Ti4Se3S (C2)

This crystal was modelled from ZrS (I41md) by replacing 75% of the S by Se in an ordered pattern, then replacing Zr by Ti.

Method
We optimised the atoms and lattice with plane-wave r2SCAN in our DFT code, keeping the symmetry. For comparison we relaxed it with the hybrid HSE06 (our DFT code) and PBEsol (our DFT code).

Computing times, on virtual CPUs of a shared AMD EPYC server
Method | k-points | One run
r2SCAN (our DFT code) | 5×5×5 | 58 s on 1 CPU
PBEsol (our DFT code) | 5×5×5 | 32 s on 1 CPU
revTPSS (VASP) | 5×5×5 | not given
SCAN+rVV10 (VASP) | 5×5×5 | not given
HSE06 (our DFT code) | 3×3×3 | 66 s on 1 CPU
Hartree-Fock (our DFT code) | 3×3×3 | 5 min on 1 CPU
One run is the wall time to compute the 8-atom cell from scratch, at fixed geometry with those k-points, plus any analysis of its bands, orbitals and charges, which differs between methods. Semilocal runs correct the energies, forces and stresses of HSE06 (our DFT code) and Hartree-Fock (our DFT code) for a coarse k-mesh, and a single run's time leaves them out.

The formation energy's elemental references include the S8 molecule.

Properties
Property | Method and value
Formation energy (eV/atom) | r2SCAN gives −1.360, HSE06 gives −1.344, PBEsol gives −1.333
Volume per atom (Å³) | r2SCAN gives 16.52, HSE06 gives 16.17, PBEsol gives 15.95
Bulk modulus (GPa) | r2SCAN gives 129, PBEsol gives 137
Shear modulus (GPa) | r2SCAN gives 90, PBEsol gives 93
Debye temperature from elasticity (K) | r2SCAN gives 509, PBEsol gives 515
Highest TO phonon at Γ (cm⁻¹) | PBEsol gives 342

It has no band gap in r2SCAN. It has none in HSE06 either. Hartree-Fock typically makes a semiconductor's gap 5.9 eV too wide. Hartree-Fock in our DFT code disagrees on the band gap, giving 7.49 eV. The tight-binding model GFN1-xTB disagrees on the volume per atom, giving 17.80 Å³.

Stability
At 0 K, PBEsol finds no imaginary vibration at the zone centre.

Structure
The crystal is monoclinic (C2). Its primitive cell in extended XYZ format, in Å:
8
Lattice="-3.3572 3.3499 0 -3.3579 -3.3506 0 1.679 1.6753 5.8751" pbc="T T T"
Se 0 0 4.88
Se -5.05 -0.004 1.954
Se -1.665 0.003 1.954
S -3.358 0 4.902
Ti -1.679 -1.675 5.838
Ti -1.679 1.675 5.849
Ti -3.359 1.633 2.977
Ti -3.356 -1.633 2.977